Orthorhombic Ta2Nb2Mn3Fe from first principles

This crystal was derived from Nb4Mn3Fe (Pmmm) by making a 2 + 2 superlattice of Nb and Ta (001) planes ({110} on the underlying cubic axes).

VASP relaxed the cell in PBEsol, with PBE PAW potentials (Mn_pv, Fe, Nb_sv, Ta_pv), a 500 eV cutoff, Gaussian smearing of 0.1 eV. That geometry also served for r2SCAN (VASP) and SCAN+rVV10 (VASP). A copy was also relaxed with the machine-learned potential PET-OMat-S.

Computing times, on virtual CPUs of a shared Intel Xeon server
Method | k-points | One run
PBEsol (VASP) | 12×8×4 | not given
r2SCAN (VASP) | 12×8×4 | not given
SCAN+rVV10 (VASP) | 12×8×4 | not given
PET-OMat-S | n/a | under 1 s on 1 CPU
PBEsol+DMFT (w2dynamics) | 12×8×4 | 14 min on 16 CPUs
One run is the wall time to compute the 8-atom cell from scratch, at fixed geometry with those k-points, plus any analysis of its bands, orbitals and charges, which differs between methods. DMFT's k-points and times are for primitive cells, which can have fewer atoms, and one run covers its bands and all the iterations of its loop.

The formation energy's elemental references include antiferromagnetic fcc Mn. SCAN+rVV10 is the meta-GGA SCAN with nonlocal correlation for dispersion forces. The density of states is a broadened average over interpolated bands, and can be 20% or more from the value at the Fermi level itself. The spins were started parallel, and another order may lie lower.

Property | Method and value
Formation energy (eV/atom) | PBEsol gives −0.190, PET-OMat-S gives −0.182
Spin moment per atom (μB) | PBEsol gives 0.09, r2SCAN gives 0.13, SCAN+rVV10 gives 0.14
Volume per atom (Å³) | PBEsol gives 13.84, PET-OMat-S gives 14.42
Bulk modulus (GPa) | PET-OMat-S gives 207
Density of states within 0.4 eV of E_F (states/eV per atom) | PBEsol gives 0.64, r2SCAN gives 0.49, SCAN+rVV10 gives 0.47

It has no band gap in PBEsol. Dynamical mean-field theory (PBEsol+DMFT in w2dynamics; U = 6.6 eV and J = 0.82 eV on Fe d; U = 6 eV and J = 0.76 eV on Mn d; U = 3 eV and J = 0.48 eV on Nb d) describes the paramagnet at 600 K. Such results depend on U and J. The paramagnet is a Fermi liquid. It has a mass enhancement of 1.6 and unscreened d moments of up to 0.8 μB.

At 0 K, PET-OMat-S finds no imaginary vibration in a supercell of 64 atoms.

{"space_group": "Pmm2 (No. 25)", "abc_angstrom": [3.029, 4.283, 8.533], "angles": [90, 90, 90], "sites": [["Mn", "1d", 0.5, 0.5, 0.0005], ["Mn", "1c", 0.5, 0, 0.251], ["Mn", "1c", 0.5, 0, 0.7492], ["Fe", "1d", 0.5, 0.5, 0.4988], ["Ta", "1a", 0, 0, 0.0001], ["Nb", "1a", 0, 0, 0.5003], ["Ta", "1b", 0, 0.5, 0.2492], ["Nb", "1b", 0, 0.5, 0.7509]]}